Relaxed structures: Ag6InSn

In Ag6InSn, one In atom in 4 was replaced by Mg, Ge or Hg. All runs used one cell of 32 atoms, in which the atoms and the lattice relaxed.

Ag6InSn (Pmm2), relaxed in PBE:
{"group": "Pmm2", "cell": {"a": 3.049, "b": 9.564, "c": 5.437}, "sites": [["Ag", "1b", 0, 0.5, 0.9937], ["Ag", "1d", 0.5, 0.5, 0.4972], ["Ag", "2g", 0, 0.2589, 0.6668], ["Ag", "2h", 0.5, 0.2608, 0.1707], ["In", "1c", 0.5, 0, 0.5003], ["Sn", "1a", 0, 0, 0.0005]]}

Ag6InSn (Pmm2), relaxed in r2SCAN+rVV10:
{"group": "Pmm2", "cell": {"a": 2.99, "b": 9.427, "c": 5.328}, "sites": [["Ag", "1b", 0, 0.5, 0.9931], ["Ag", "1d", 0.5, 0.5, 0.4973], ["Ag", "2g", 0, 0.2588, 0.6663], ["Ag", "2h", 0.5, 0.2613, 0.1708], ["In", "1c", 0.5, 0, 0.5008], ["Sn", "1a", 0, 0, 0.0013]]}

Mg substituting for In in Ag6InSn (Pmm2), 1 in 4, relaxed in PBE:
{"group": "Amm2", "cell": {"a": 9.563, "b": 12.21, "c": 10.73}, "sites": [["Ag", "2b", 0.5, 0, 0.3743], ["Ag", "2b", 0.5, 0, 0.8751], ["Ag", "4c", 0.2582, 0, 0.0375], ["Ag", "4c", 0.2612, 0, 0.5396], ["Ag", "4e", 0.5, 0.1245, 0.127], ["Ag", "4e", 0.5, 0.1256, 0.6274], ["Ag", "4e", 0.5, 0.2498, 0.3743], ["Ag", "8f", 0.2563, 0.1233, 0.7935], ["Ag", "8f", 0.2574, 0.1248, 0.2914], ["Ag", "8f", 0.2604, 0.2496, 0.5402], ["In", "2a", 0, 0, 0.3762], ["In", "4d", 0, 0.249, 0.8756], ["Mg", "2a", 0, 0, 0.8757], ["Sn", "4d", 0, 0.1241, 0.6297], ["Sn", "4d", 0, 0.1241, 0.1216]]}

Mg substituting for In in Ag6InSn (Pmm2), 1 in 4, relaxed in r2SCAN+rVV10:
{"group": "Amm2", "cell": {"a": 9.434, "b": 12.026, "c": 10.469}, "sites": [["Ag", "2b", 0.5, 0, 0.3735], ["Ag", "2b", 0.5, 0, 0.8739], ["Ag", "4c", 0.2595, 0, 0.0381], ["Ag", "4c", 0.2617, 0, 0.5401], ["Ag", "4e", 0.5, 0.1247, 0.1264], ["Ag", "4e", 0.5, 0.1258, 0.626], ["Ag", "4e", 0.5, 0.2495, 0.3735], ["Ag", "8f", 0.2571, 0.1238, 0.7935], ["Ag", "8f", 0.2574, 0.1246, 0.2921], ["Ag", "8f", 0.2608, 0.2499, 0.5403], ["In", "2a", 0, 0, 0.3766], ["In", "4d", 0, 0.2494, 0.8758], ["Mg", "2a", 0, 0, 0.8759], ["Sn", "4d", 0, 0.1238, 0.1219], ["Sn", "4d", 0, 0.1238, 0.6297]]}

Ge substituting for In in Ag6InSn (Pmm2), 1 in 4, relaxed in PBE:
{"group": "Amm2", "cell": {"a": 9.571, "b": 12.169, "c": 10.793}, "sites": [["Ag", "2b", 0.5, 0, 0.3748], ["Ag", "2b", 0.5, 0, 0.8761], ["Ag", "4c", 0.26, 0, 0.0384], ["Ag", "4c", 0.2613, 0, 0.5393], ["Ag", "4e", 0.5, 0.1248, 0.6288], ["Ag", "4e", 0.5, 0.1253, 0.1272], ["Ag", "4e", 0.5, 0.2497, 0.8763], ["Ag", "8f", 0.2573, 0.1241, 0.793], ["Ag", "8f", 0.2584, 0.1255, 0.2909], ["Ag", "8f", 0.2602, 0.2492, 0.5402], ["Ge", "2a", 0, 0, 0.874], ["In", "2a", 0, 0, 0.3755], ["In", "4d", 0, 0.2495, 0.8751], ["Sn", "4d", 0, 0.1229, 0.1212], ["Sn", "4d", 0, 0.1238, 0.6286]]}

Ge substituting for In in Ag6InSn (Pmm2), 1 in 4, relaxed in r2SCAN+rVV10:
{"group": "Amm2", "cell": {"a": 9.427, "b": 11.931, "c": 10.599}, "sites": [["Ag", "2b", 0.5, 0, 0.375], ["Ag", "2b", 0.5, 0, 0.8765], ["Ag", "4c", 0.2609, 0, 0.0388], ["Ag", "4c", 0.2616, 0, 0.539], ["Ag", "4e", 0.5, 0.1248, 0.629], ["Ag", "4e", 0.5, 0.1254, 0.1279], ["Ag", "4e", 0.5, 0.2498, 0.8767], ["Ag", "8f", 0.2578, 0.1244, 0.7926], ["Ag", "8f", 0.2582, 0.1254, 0.2913], ["Ag", "8f", 0.2605, 0.2494, 0.5401], ["Ge", "2a", 0, 0, 0.873], ["In", "2a", 0, 0, 0.3753], ["In", "4d", 0, 0.2494, 0.8748], ["Sn", "4d", 0, 0.1229, 0.121], ["Sn", "4d", 0, 0.1236, 0.6281]]}

Hg substituting for In in Ag6InSn (Pmm2), 1 in 4, relaxed in PBE:
{"group": "Amm2", "cell": {"a": 9.608, "b": 12.24, "c": 10.736}, "sites": [["Ag", "2b", 0.5, 0, 0.3753], ["Ag", "2b", 0.5, 0, 0.8753], ["Ag", "4c", 0.2599, 0, 0.5408], ["Ag", "4c", 0.2618, 0, 0.0408], ["Ag", "4e", 0.5, 0.1251, 0.6256], ["Ag", "4e", 0.5, 0.1252, 0.1274], ["Ag", "4e", 0.5, 0.2498, 0.3752], ["Ag", "8f", 0.2584, 0.1249, 0.2922], ["Ag", "8f", 0.2602, 0.2492, 0.0396], ["Ag", "8f", 0.2604, 0.1254, 0.7909], ["Hg", "2a", 0, 0, 0.8757], ["In", "2a", 0, 0, 0.376], ["In", "4d", 0, 0.2486, 0.8756], ["Sn", "4d", 0, 0.1243, 0.123], ["Sn", "4d", 0, 0.1247, 0.6285]]}

Hg substituting for In in Ag6InSn (Pmm2), 1 in 4, relaxed in r2SCAN+rVV10:
{"group": "Amm2", "cell": {"a": 9.45, "b": 12.025, "c": 10.519}, "sites": [["Ag", "2b", 0.5, 0, 0.3748], ["Ag", "2b", 0.5, 0, 0.8746], ["Ag", "4c", 0.2601, 0, 0.5408], ["Ag", "4c", 0.2623, 0, 0.0404], ["Ag", "4e", 0.5, 0.1252, 0.6252], ["Ag", "4e", 0.5, 0.1253, 0.1274], ["Ag", "4e", 0.5, 0.2497, 0.3749], ["Ag", "8f", 0.258, 0.1248, 0.2928], ["Ag", "8f", 0.2603, 0.1255, 0.7911], ["Ag", "8f", 0.2603, 0.2489, 0.0396], ["Hg", "2a", 0, 0, 0.8755], ["In", "2a", 0, 0, 0.3761], ["In", "4d", 0, 0.2486, 0.8756], ["Sn", "4d", 0, 0.124, 0.1231], ["Sn", "4d", 0, 0.1246, 0.6284]]}
